Relaxed structures: MgCd3Zn2S6

Biaxial strain was applied to MgCd3Zn2S6 in the (0001) plane. Positive strain is tensile. Indices refer to the conventional cell of the ordered crystal (P3m1). The atoms and the rest of the lattice relaxed, so that the only stress is the imposed one.

MgCd3Zn2S6 (P3m1), -2% biaxial strain in the (0001) plane, relaxed in PBE (VASP):
{"group": "P3m1", "cell": {"a": 3.963, "c": 20.253}, "sites": [["Cd", "1b", "1/3", "2/3", 0.5067], ["Cd", "1c", "2/3", "1/3", 0.1661], ["Cd", "1c", "2/3", "1/3", 0.8361], ["Mg", "1a", 0, 0, 0.3336], ["S", "1a", 0, 0, 0.4545], ["S", "1a", 0, 0, 0.7846], ["S", "1b", "1/3", "2/3", 0.1145], ["S", "1b", "1/3", "2/3", 0.6326], ["S", "1c", "2/3", "1/3", 0.2916], ["S", "1c", "2/3", "1/3", 0.962], ["Zn", "1a", 0, 0, 0.6689], ["Zn", "1b", "1/3", "2/3", 0.9987]]}

MgCd3Zn2S6 (P3m1), -1% biaxial strain in the (0001) plane, relaxed in PBE (VASP):
{"group": "P3m1", "cell": {"a": 4.003, "c": 20.105}, "sites": [["Cd", "1b", "1/3", "2/3", 0.5059], ["Cd", "1c", "2/3", "1/3", 0.1655], ["Cd", "1c", "2/3", "1/3", 0.8353], ["Mg", "1a", 0, 0, 0.3331], ["S", "1a", 0, 0, 0.455], ["S", "1a", 0, 0, 0.7852], ["S", "1b", "1/3", "2/3", 0.1153], ["S", "1b", "1/3", "2/3", 0.633], ["S", "1c", "2/3", "1/3", 0.2923], ["S", "1c", "2/3", "1/3", 0.9625], ["Zn", "1a", 0, 0, 0.6685], ["Zn", "1b", "1/3", "2/3", 0.9984]]}

MgCd3Zn2S6 (P3m1), +1% biaxial strain in the (0001) plane, relaxed in PBE (VASP):
{"group": "P3m1", "cell": {"a": 4.084, "c": 19.814}, "sites": [["Cd", "1b", "1/3", "2/3", 0.5043], ["Cd", "1c", "2/3", "1/3", 0.1643], ["Cd", "1c", "2/3", "1/3", 0.8338], ["Mg", "1a", 0, 0, 0.3322], ["S", "1a", 0, 0, 0.4561], ["S", "1a", 0, 0, 0.7865], ["S", "1b", "1/3", "2/3", 0.1168], ["S", "1b", "1/3", "2/3", 0.6337], ["S", "1c", "2/3", "1/3", 0.2935], ["S", "1c", "2/3", "1/3", 0.9634], ["Zn", "1a", 0, 0, 0.6677], ["Zn", "1b", "1/3", "2/3", 0.9979]]}

MgCd3Zn2S6 (P3m1), +2% biaxial strain in the (0001) plane, relaxed in PBE (VASP):
{"group": "P3m1", "cell": {"a": 4.125, "c": 19.672}, "sites": [["Cd", "1b", "1/3", "2/3", 0.5035], ["Cd", "1c", "2/3", "1/3", 0.1637], ["Cd", "1c", "2/3", "1/3", 0.8331], ["Mg", "1a", 0, 0, 0.3317], ["S", "1a", 0, 0, 0.4566], ["S", "1a", 0, 0, 0.787], ["S", "1b", "1/3", "2/3", 0.1175], ["S", "1b", "1/3", "2/3", 0.634], ["S", "1c", "2/3", "1/3", 0.2941], ["S", "1c", "2/3", "1/3", 0.9637], ["Zn", "1a", 0, 0, 0.6674], ["Zn", "1b", "1/3", "2/3", 0.9977]]}

MgCd3Zn2S6 (P3m1), +2% biaxial strain in the (0001) plane, other dimensions held, relaxed in PBE (VASP):
{"group": "P3m1", "cell": {"a": 4.125, "c": 19.955}, "sites": [["Cd", "1b", "1/3", "2/3", 0.504], ["Cd", "1c", "2/3", "1/3", 0.164], ["Cd", "1c", "2/3", "1/3", 0.8335], ["Mg", "1a", 0, 0, 0.3322], ["S", "1a", 0, 0, 0.4562], ["S", "1a", 0, 0, 0.7866], ["S", "1b", "1/3", "2/3", 0.117], ["S", "1b", "1/3", "2/3", 0.6336], ["S", "1c", "2/3", "1/3", 0.2934], ["S", "1c", "2/3", "1/3", 0.9633], ["Zn", "1a", 0, 0, 0.6679], ["Zn", "1b", "1/3", "2/3", 0.9983]]}
